Relaxed structures: V2B3

Shear strain was applied to V2B3 between [001] and [010]. The strain is the decrease of the right angle between them, in hundredths of a radian. Only the atoms relaxed in the strained cells.

V2B3 (Cmcm), +1.5% shear strain between [001] and [010], relaxed in PBE (VASP):
{"group": "C2/m", "cell": {"a": 18.416, "b": 3.038, "c": 2.98, "beta": 90.86}, "sites": [["B", "4i", 0.0236, 0, 0.751], ["B", "4i", 0.1177, 0, 0.7507], ["B", "4i", 0.1688, 0, 0.2522], ["V", "4i", 0.0707, 0.5, 0.2509], ["V", "4i", 0.205, 0.5, 0.7523]]}

V2B3 (Cmcm), +3% shear strain between [001] and [010], relaxed in PBE (VASP):
{"group": "C2/m", "cell": {"a": 18.417, "b": 3.038, "c": 2.98, "beta": 91.72}, "sites": [["B", "4i", 0.0236, 0, 0.7519], ["B", "4i", 0.1177, 0, 0.7514], ["B", "4i", 0.1688, 0, 0.2543], ["V", "4i", 0.0707, 0.5, 0.2519], ["V", "4i", 0.205, 0.5, 0.7547]]}

V2B3 (Cmcm), +4.5% shear strain between [001] and [010], relaxed in PBE (VASP):
{"group": "C2/m", "cell": {"a": 18.42, "b": 3.038, "c": 2.981, "beta": 92.58}, "sites": [["B", "4i", 0.0236, 0, 0.7529], ["B", "4i", 0.1177, 0, 0.752], ["B", "4i", 0.1688, 0, 0.2565], ["V", "4i", 0.0706, 0.5, 0.2528], ["V", "4i", 0.2049, 0.5, 0.757]]}

V2B3 (Cmcm), +4.5% shear strain between [001] and [010], relaxed in r2SCAN (VASP):
{"group": "C2/m", "cell": {"a": 18.354, "b": 3.025, "c": 2.971, "beta": 92.58}, "sites": [["B", "4i", 0.0237, 0, 0.7528], ["B", "4i", 0.1177, 0, 0.7521], ["B", "4i", 0.169, 0, 0.2565], ["V", "4i", 0.0707, 0.5, 0.2527], ["V", "4i", 0.2052, 0.5, 0.7573]]}
